Relaxed structures: WMoO2S2

In strained WMoO2S2, one Mo atom in 4 was replaced by Al, In or Sb. All runs used one cell of 24 atoms, in which the atoms and the lattice normal to the strained plane relaxed.

WMoO2S2 (P-6m2), under -1% of biaxial strain in the (0001) plane (on the ordered crystal's own axes), relaxed in PBE+D3(BJ):
{"group": "P-6m2", "cell": {"a": 2.939, "c": 11.303}, "sites": [["Mo", "1a", 0, 0, 0], ["O", "2i", "2/3", "1/3", 0.1058], ["S", "2g", 0, 0, 0.3533], ["W", "1f", "2/3", "1/3", 0.5]]}

Al substituting for Mo in WMoO2S2 (P-6m2), under -1% of biaxial strain in the (0001) plane (on the ordered crystal's own axes), 1 in 4, relaxed in PBE+D3(BJ):
{"group": "P-6m2", "cell": {"a": 5.878, "c": 11.143}, "sites": [["Al", "1c", "1/3", "2/3", 0], ["Mo", "3j", 0.339, 0.1695, 0], ["O", "2g", 0, 0, 0.1057], ["O", "6n", 0.0033, 0.5017, 0.1034], ["S", "2h", "1/3", "2/3", 0.3508], ["S", "6n", 0.3334, 0.1667, 0.3511], ["W", "1b", 0, 0, 0.5], ["W", "3k", 0.0002, 0.5001, 0.5]]}

In substituting for Mo in WMoO2S2 (P-6m2), under -1% of biaxial strain in the (0001) plane (on the ordered crystal's own axes), 1 in 4, relaxed in PBE+D3(BJ):
{"group": "P-6m2", "cell": {"a": 5.878, "c": 11.201}, "sites": [["In", "1c", "1/3", "2/3", 0], ["Mo", "3j", 0.3415, 0.1707, 0], ["O", "2g", 0, 0, 0.105], ["O", "6n", 0.5127, 0.0254, 0.1087], ["S", "2h", "1/3", "2/3", 0.3517], ["S", "6n", 0.3332, 0.1666, 0.3519], ["W", "1b", 0, 0, 0.5], ["W", "3k", 0.5, 0.0001, 0.5]]}

Sb substituting for Mo in WMoO2S2 (P-6m2), under -1% of biaxial strain in the (0001) plane (on the ordered crystal's own axes), 1 in 4, relaxed in PBE+D3(BJ):
{"group": "P-6m2", "cell": {"a": 5.878, "c": 11.254}, "sites": [["Mo", "3j", 0.3412, 0.1706, 0], ["O", "2g", 0, 0, 0.1044], ["O", "6n", 0.5164, 0.0327, 0.1098], ["S", "2h", "1/3", "2/3", 0.3524], ["S", "6n", 0.3331, 0.1666, 0.3527], ["Sb", "1c", "1/3", "2/3", 0], ["W", "1b", 0, 0, 0.5], ["W", "3k", 0, 0.5, 0.5]]}
